Relaxed structures: Zr2PbGeS6Se2

Hydrostatic pressure was applied to Zr2PbGeS6Se2. The atoms and the lattice relaxed at each pressure.

Zr2PbGeS6Se2 (Cm), at 1.5 GPa, relaxed in r2SCAN+D3(BJ):
{"group": "Cm", "cell": {"a": 13.725, "b": 3.667, "c": 10.708, "beta": 90.34}, "sites": [["Ge", "2a", 0.207, 0.5, 0.2993], ["Pb", "2a", 0.2992, 0, 0.8051], ["S", "2a", 0.0086, 0.5, 0.013], ["S", "2a", 0.0954, 0.5, 0.855], ["S", "2a", 0.1038, 0, 0.2556], ["S", "2a", 0.3987, 0, 0.3296], ["S", "2a", 0.4156, 0.5, 0.7296], ["S", "2a", 0.4831, 0, 0.4902], ["Se", "2a", 0.214, 0, 0.57], ["Se", "2a", 0.2811, 0.5, 0.0886], ["Zr", "2a", 0.1457, 0, 0.0161], ["Zr", "2a", 0.3479, 0.5, 0.4939]]}

Zr2PbGeS6Se2 (Cm), at 1.5 GPa, relaxed in rVV10:
{"group": "Cm", "cell": {"a": 13.614, "b": 3.72, "c": 10.962, "beta": 90.39}, "sites": [["Ge", "2a", 0.1998, 0.5, 0.3018], ["Pb", "2a", 0.3074, 0, 0.8077], ["S", "2a", 0.006, 0.5, 0.0077], ["S", "2a", 0.095, 0, 0.2497], ["S", "2a", 0.1001, 0.5, 0.8557], ["S", "2a", 0.3946, 0, 0.3316], ["S", "2a", 0.424, 0.5, 0.723], ["S", "2a", 0.485, 0, 0.4874], ["Se", "2a", 0.2119, 0, 0.5744], ["Se", "2a", 0.283, 0.5, 0.0922], ["Zr", "2a", 0.1461, 0, 0.018], ["Zr", "2a", 0.3472, 0.5, 0.4968]]}

Zr2PbGeS6Se2 (Cm), at 3 GPa, relaxed in r2SCAN+D3(BJ):
{"group": "Cm", "cell": {"a": 13.376, "b": 3.651, "c": 10.635, "beta": 90.19}, "sites": [["Ge", "2a", 0.2031, 0.5, 0.3013], ["Pb", "2a", 0.3039, 0, 0.8083], ["S", "2a", 0.0053, 0.5, 0.0087], ["S", "2a", 0.0979, 0.5, 0.8527], ["S", "2a", 0.0987, 0, 0.254], ["S", "2a", 0.3968, 0, 0.3287], ["S", "2a", 0.4211, 0.5, 0.7276], ["S", "2a", 0.4857, 0, 0.4879], ["Se", "2a", 0.2109, 0, 0.5746], ["Se", "2a", 0.2834, 0.5, 0.0916], ["Zr", "2a", 0.146, 0, 0.0158], ["Zr", "2a", 0.347, 0.5, 0.4949]]}

Zr2PbGeS6Se2 (Cm), at 3 GPa, relaxed in rVV10:
{"group": "Cm", "cell": {"a": 13.309, "b": 3.7, "c": 10.875, "beta": 90.15}, "sites": [["Ge", "2a", 0.1965, 0.5, 0.3037], ["Pb", "2a", 0.3109, 0, 0.8102], ["S", "2a", 0.0038, 0.5, 0.0052], ["S", "2a", 0.0909, 0, 0.2484], ["S", "2a", 0.1021, 0.5, 0.8536], ["S", "2a", 0.393, 0, 0.3306], ["S", "2a", 0.4283, 0.5, 0.7215], ["S", "2a", 0.4872, 0, 0.4855], ["Se", "2a", 0.2087, 0, 0.5781], ["Se", "2a", 0.2856, 0.5, 0.0945], ["Zr", "2a", 0.1468, 0, 0.0174], ["Zr", "2a", 0.3462, 0.5, 0.4974]]}

Zr2PbGeS6Se2 (Cm), at 4.5 GPa, relaxed in r2SCAN+D3(BJ):
{"group": "Cm", "cell": {"a": 13.122, "b": 3.635, "c": 10.573, "beta": 90.03}, "sites": [["Ge", "2a", 0.2003, 0.5, 0.3027], ["Pb", "2a", 0.3071, 0, 0.8103], ["S", "2a", 0.0032, 0.5, 0.0063], ["S", "2a", 0.0951, 0, 0.2528], ["S", "2a", 0.0997, 0.5, 0.8511], ["S", "2a", 0.3954, 0, 0.328], ["S", "2a", 0.425, 0.5, 0.726], ["S", "2a", 0.4876, 0, 0.4863], ["Se", "2a", 0.2084, 0, 0.5778], ["Se", "2a", 0.2854, 0.5, 0.0935], ["Zr", "2a", 0.1464, 0, 0.0155], ["Zr", "2a", 0.3462, 0.5, 0.4956]]}

Zr2PbGeS6Se2 (Cm), at 4.5 GPa, relaxed in rVV10:
{"group": "Cm", "cell": {"a": 13.086, "b": 3.68, "c": 10.801, "beta": 90.02}, "sites": [["Ge", "2a", 0.1941, 0.5, 0.6949], ["Pb", "2a", 0.3132, 0, 0.1882], ["S", "2a", 0.0023, 0.5, 0.9961], ["S", "2a", 0.088, 0, 0.7525], ["S", "2a", 0.1035, 0.5, 0.148], ["S", "2a", 0.3918, 0, 0.6702], ["S", "2a", 0.4314, 0.5, 0.2796], ["S", "2a", 0.4889, 0, 0.5159], ["Se", "2a", 0.2062, 0, 0.4193], ["Se", "2a", 0.2878, 0.5, 0.904], ["Zr", "2a", 0.1475, 0, 0.983], ["Zr", "2a", 0.3454, 0.5, 0.5022]]}

Zr2PbGeS6Se2 (Cm), at 6 GPa, relaxed in r2SCAN+D3(BJ):
{"group": "Cm", "cell": {"a": 12.924, "b": 3.619, "c": 10.517, "beta": 90.1}, "sites": [["Ge", "2a", 0.1982, 0.5, 0.6962], ["Pb", "2a", 0.3094, 0, 0.1883], ["S", "2a", 0.0017, 0.5, 0.9951], ["S", "2a", 0.0923, 0, 0.7481], ["S", "2a", 0.101, 0.5, 0.1501], ["S", "2a", 0.3943, 0, 0.6725], ["S", "2a", 0.4279, 0.5, 0.2752], ["S", "2a", 0.4891, 0, 0.5149], ["Se", "2a", 0.2063, 0, 0.42], ["Se", "2a", 0.2872, 0.5, 0.9051], ["Zr", "2a", 0.1468, 0, 0.9846], ["Zr", "2a", 0.3456, 0.5, 0.5039]]}

Zr2PbGeS6Se2 (Cm), at 6 GPa, relaxed in rVV10:
{"group": "Cm", "cell": {"a": 12.916, "b": 3.661, "c": 10.73, "beta": 90.15}, "sites": [["Ge", "2a", 0.1925, 0.5, 0.6938], ["Pb", "2a", 0.3146, 0, 0.1871], ["S", "2a", 0.0012, 0.5, 0.9968], ["S", "2a", 0.086, 0, 0.7531], ["S", "2a", 0.1044, 0.5, 0.1494], ["S", "2a", 0.391, 0, 0.6709], ["S", "2a", 0.4336, 0.5, 0.2803], ["S", "2a", 0.4902, 0, 0.5167], ["Se", "2a", 0.2041, 0, 0.4177], ["Se", "2a", 0.2895, 0.5, 0.9031], ["Zr", "2a", 0.148, 0, 0.9833], ["Zr", "2a", 0.3449, 0.5, 0.5019]]}
